Relaxed structures: MoN

The amount of O in MoN was varied, by putting it in place of one N atom in cells of 32 and 8 atoms. In each cell the atoms and the lattice relaxed.

O substituting for N in MoN (P63/mmc), 6.25% O, relaxed in PBEsol:
{"group": "P3m1", "cell": {"a": 5.664, "c": 11.339}, "sites": [["Mo", "1b", "1/3", "2/3", 0.2494], ["Mo", "1b", "1/3", "2/3", 0.4996], ["Mo", "1b", "1/3", "2/3", 0.7501], ["Mo", "1b", "1/3", "2/3", 0.9989], ["Mo", "3d", 0.3324, 0.1662, 0.7509], ["Mo", "3d", 0.333, 0.1665, 0.0001], ["Mo", "3d", 0.3382, 0.1691, 0.2481], ["Mo", "3d", 0.3427, 0.1713, 0.5036], ["N", "1a", 0, 0, 0.1298], ["N", "1c", "2/3", "1/3", 0.6274], ["N", "1c", "2/3", "1/3", 0.8708], ["N", "3d", 0.1666, 0.3332, 0.6294], ["N", "3d", 0.1667, 0.3334, 0.8712], ["N", "3d", 0.5005, 0.001, 0.3705], ["N", "3d", 0.5006, 0.0012, 0.1274], ["O", "1a", 0, 0, 0.3707]]}

O substituting for N in MoN (P63/mmc), 25% O, relaxed in PBEsol:
8
Lattice="2.8148 0 0 -1.4074 2.4377 0 0 0 11.6081" pbc="T T T"
N 0 1.625 1.418
Mo 0 0 2.767
O 0 1.625 4.365
Mo 0 0 5.947
N 1.407 0.813 7.32
Mo 0 0 8.738
N 1.407 0.813 10.113
Mo 0 0 11.568
